Monoclinic CuNiInSb from first principles

CuNiInSb was derived from Ni2InSb (Pmn21; itself made from NiGe by substitution) by making a 1 + 1 superlattice of Ni and Cu (100) planes (on the ordered crystal's own axes).

How was it computed?
The geometry is from PBE (GPAW, 600 eV cutoff) under symmetry constraints. Values from the machine-learned potential SevenNet-0 and LDA (VASP) follow a separate relaxation.

Computing times, on virtual CPUs of a shared server
Method | k-points | One run
PBE (GPAW) | 9×6×6 | 3.5 min on 8 CPUs
LDA (VASP) | 9×6×6 | not given
r2SCAN (VASP) | 9×6×6 | not given
SevenNet-0 | n/a | under 1 s on 1 CPU
One run is the wall time to compute the 8-atom cell from scratch, at fixed geometry with those k-points, plus any analysis of its bands, orbitals and charges, which differs between methods.

The cell's proportions changed by 22% as it relaxed. The density of states is a broadened average over interpolated bands, and can be 20% or more from the value at the Fermi level itself. The properties listed below are for a state with no moment on Ni.

Where are the atoms?
The crystal is monoclinic (Pm). Its primitive cell in extended XYZ format, in Å:
8
Lattice="0 0 -4.0376 0.0163 -5.3288 0 -6.5596 0.0167 0" pbc="T T T"
Cu -5.055 -3.406 -2.019
Cu -1.788 -4.523 -2.019
Ni -4.624 -1.891 0
Ni -1.611 -0.712 0
In -6.102 -0.728 -2.019
In -0.444 -3.276 0
Sb -3.864 -4.724 0
Sb -2.686 -1.989 -2.019

What does the calculation predict?
Method | Formation energy (eV/atom) | Volume per atom (Å³) | Bulk modulus (GPa) | Density of states within 0.4 eV of E_F (states/eV per atom)
PBE | −0.041 | 17.64 | n/a | 0.45
SevenNet-0 | −0.082 | 17.56 | 90 | n/a
LDA | −0.074 | 16.32 | n/a | 0.40

It has no band gap in PBE.

What is known of its stability?
At 0 K, SevenNet-0 finds a vibration that is very soft or unstable.